Relaxed structures: UAuCu4

One point defect at a time was put into UAuCu4: U-on-Au antisite; Cu-on-U antisite; Au-on-U antisite. The perfect cell has 24 atoms. In each cell the atoms and the lattice relaxed.

UAuCu4 (F-43m), spin-polarized, not the ground state, relaxed in LDA:
{"group": "F-43m", "cell": {"a": 6.949}, "sites": [["Au", "4c", 0.25, 0.25, 0.25], ["Cu", "16e", 0.1241, 0.1241, 0.6241], ["U", "4a", 0, 0, 0]]}

A neutral U-on-Au antisite in UAuCu4 (F-43m), 24-atom cell, spin-polarized, not the ground state, relaxed in PBEsol:
{"group": "P-43m", "cell": {"a": 6.999}, "sites": [["Au", "3c", 0, 0.5, 0.5], ["Cu", "4e", 0.3778, 0.3778, 0.3778], ["Cu", "12i", 0.1338, 0.1338, 0.3864], ["U", "1a", 0, 0, 0], ["U", "4e", 0.221, 0.221, 0.779]]}

A neutral U-on-Au antisite in UAuCu4 (F-43m), 24-atom cell, spin-polarized, not the ground state, relaxed in LDA (doubtful):
{"group": "P-43m", "cell": {"a": 6.933}, "sites": [["Au", "3c", 0, 0.5, 0.5], ["Cu", "4e", 0.378, 0.378, 0.378], ["Cu", "12i", 0.1344, 0.1344, 0.3872], ["U", "1a", 0, 0, 0], ["U", "4e", 0.2203, 0.2203, 0.7797]]}

A neutral Cu-on-U antisite in UAuCu4 (F-43m), 24-atom cell, spin-polarized, not the ground state, relaxed in PBEsol:
{"group": "P-43m", "cell": {"a": 6.95}, "sites": [["Au", "4e", 0.2479, 0.2479, 0.2479], ["Cu", "1a", 0, 0, 0], ["Cu", "4e", 0.3749, 0.3749, 0.6251], ["Cu", "12i", 0.1209, 0.1209, 0.6316], ["U", "3c", 0, 0.5, 0.5]]}

A neutral Cu-on-U antisite in UAuCu4 (F-43m), 24-atom cell, spin-polarized, not the ground state, relaxed in LDA:
{"group": "P-43m", "cell": {"a": 6.874}, "sites": [["Au", "4e", 0.2474, 0.2474, 0.2474], ["Cu", "1a", 0, 0, 0], ["Cu", "4e", 0.3748, 0.3748, 0.6252], ["Cu", "12i", 0.1208, 0.1208, 0.6316], ["U", "3c", 0, 0.5, 0.5]]}

A neutral Au-on-U antisite in UAuCu4 (F-43m), 24-atom cell, spin-polarized, not the ground state, relaxed in PBEsol:
{"group": "P-43m", "cell": {"a": 6.98}, "sites": [["Au", "1a", 0, 0, 0], ["Au", "4e", 0.2531, 0.2531, 0.2531], ["Cu", "4e", 0.3747, 0.3747, 0.6253], ["Cu", "12i", 0.1212, 0.1212, 0.6303], ["U", "3c", 0, 0.5, 0.5]]}

A neutral Au-on-U antisite in UAuCu4 (F-43m), 24-atom cell, spin-polarized, not the ground state, relaxed in LDA:
{"group": "P-43m", "cell": {"a": 6.904}, "sites": [["Au", "1a", 0, 0, 0], ["Au", "4e", 0.2528, 0.2528, 0.2528], ["Cu", "4e", 0.3746, 0.3746, 0.6254], ["Cu", "12i", 0.1212, 0.1212, 0.6302], ["U", "3c", 0, 0.5, 0.5]]}
